Relaxed structures: MoSeTe

Sheets with different numbers of (001) layers were taken from layered MoSeTe, stacked as in the bulk. Indices refer to the conventional cell of the ordered crystal (Pmn21). Each sheet stands free in vacuum, and its atoms and in-plane lattice relaxed.

MoSeTe (Pmn21), relaxed in r2SCAN+D3(BJ):
{"group": "Pmn2_1", "cell": {"a": 3.375, "b": 6.114, "c": 13.951}, "sites": [["Mo", "2a", 0, 0.6336, 0.5002], ["Mo", "2a", 0, 0.9947, 0.0135], ["Se", "2a", 0, 0.2427, 0.4152], ["Se", "2a", 0, 0.8974, 0.638], ["Te", "2a", 0, 0.2607, 0.8581], ["Te", "2a", 0, 0.6041, 0.1203]]}

MoSeTe (Pmn21), relaxed in rVV10:
{"group": "Pmn2_1", "cell": {"a": 3.434, "b": 6.213, "c": 13.989}, "sites": [["Mo", "2a", 0, 0.6331, 0.4998], ["Mo", "2a", 0, 0.9966, 0.014], ["Se", "2a", 0, 0.241, 0.4138], ["Se", "2a", 0, 0.8948, 0.6404], ["Te", "2a", 0, 0.2615, 0.8559], ["Te", "2a", 0, 0.6048, 0.1214]]}

A sheet of MoSeTe (Pmn21), 1 layer, relaxed in r2SCAN+D3(BJ):
6
Lattice="3.3645 0 0 0 6.1088 0 0 0 16.9793" pbc="T T F"
Te 0 4.494 6.525
Se 1.682 1.478 7.33
Mo 1.682 3.856 8.523
Mo 0 0.021 8.693
Te 0 2.39 10.224
Se 1.682 5.489 10.433

A sheet of MoSeTe (Pmn21), 1 layer, relaxed in rVV10:
6
Lattice="3.4127 0 0 0 6.193 0 0 0 16.9793" pbc="T T F"
Te 0 4.557 6.488
Se 1.706 1.496 7.304
Mo 1.706 3.913 8.52
Mo 0 0.019 8.696
Te 0 2.426 10.251
Se 1.706 5.562 10.469

A sheet of MoSeTe (Pmn21), 2 layers, relaxed in r2SCAN+D3(BJ):
12
Lattice="3.3677 0 0 0 6.11 0 0 0 23.9735" pbc="T T F"
Te 0 4.546 6.508
Se 1.684 1.512 7.321
Mo 1.684 3.899 8.502
Mo 0 0.058 8.688
Te 0 2.445 10.186
Se 1.684 5.509 10.426
Te 1.684 1.58 13.546
Se 0 4.592 14.331
Mo 0 2.215 15.535
Mo 1.684 6.046 15.702
Te 1.684 3.681 17.235
Se 0 0.577 17.441

A sheet of MoSeTe (Pmn21), 2 layers, relaxed in rVV10:
12
Lattice="3.4208 0 0 0 6.1994 0 0 0 23.9735" pbc="T T F"
Te 0 4.591 6.459
Se 1.71 1.505 7.283
Mo 1.71 3.935 8.485
Mo 0 0.031 8.681
Te 0 2.461 10.193
Se 1.71 5.56 10.453
Te 1.71 1.627 13.52
Se 0 4.686 14.319
Mo 0 2.269 15.543
Mo 1.71 6.162 15.719
Te 1.71 3.757 17.274
Se 0 0.613 17.49

A sheet of MoSeTe (Pmn21), 4 layers, relaxed in r2SCAN+D3(BJ):
24
Lattice="3.3701 0 0 0 6.1105 0 0 0 37.9618" pbc="T T F"
Te 0 4.514 6.498
Se 1.685 1.479 7.311
Mo 1.685 3.866 8.49
Mo 0 0.025 8.678
Te 0 2.413 10.171
Se 1.685 5.476 10.415
Te 1.685 1.582 13.523
Se 0 4.616 14.316
Mo 0 2.23 15.507
Mo 1.685 6.067 15.691
Te 1.685 3.681 17.188
Se 0 0.615 17.428
Te 0 4.537 20.527
Se 1.685 1.507 21.32
Mo 1.685 3.892 22.512
Mo 0 0.055 22.695
Te 0 2.439 24.193
Se 1.685 5.509 24.432
Te 1.685 1.602 27.549
Se 0 4.615 28.334
Mo 0 2.236 29.537
Mo 1.685 6.069 29.705
Te 1.685 3.702 31.236
Se 0 0.599 31.443

A sheet of MoSeTe (Pmn21), 4 layers, relaxed in rVV10:
24
Lattice="3.4278 0 0 0 6.2068 0 0 0 37.9618" pbc="T T F"
Te 0 4.592 6.456
Se 1.714 1.5 7.282
Mo 1.714 3.934 8.48
Mo 0 0.023 8.68
Te 0 2.459 10.183
Se 1.714 5.557 10.448
Te 1.714 1.61 13.483
Se 0 4.698 14.293
Mo 0 2.265 15.5
Mo 1.714 6.172 15.696
Te 1.714 3.74 17.204
Se 0 0.639 17.465
Te 0 4.61 20.494
Se 1.714 1.525 21.303
Mo 1.714 3.958 22.51
Mo 0 0.052 22.704
Te 0 2.483 24.216
Se 1.714 5.586 24.474
Te 1.714 1.62 27.517
Se 0 4.683 28.316
Mo 0 2.261 29.536
Mo 1.714 6.159 29.712
Te 1.714 3.75 31.265
Se 0 0.605 31.481
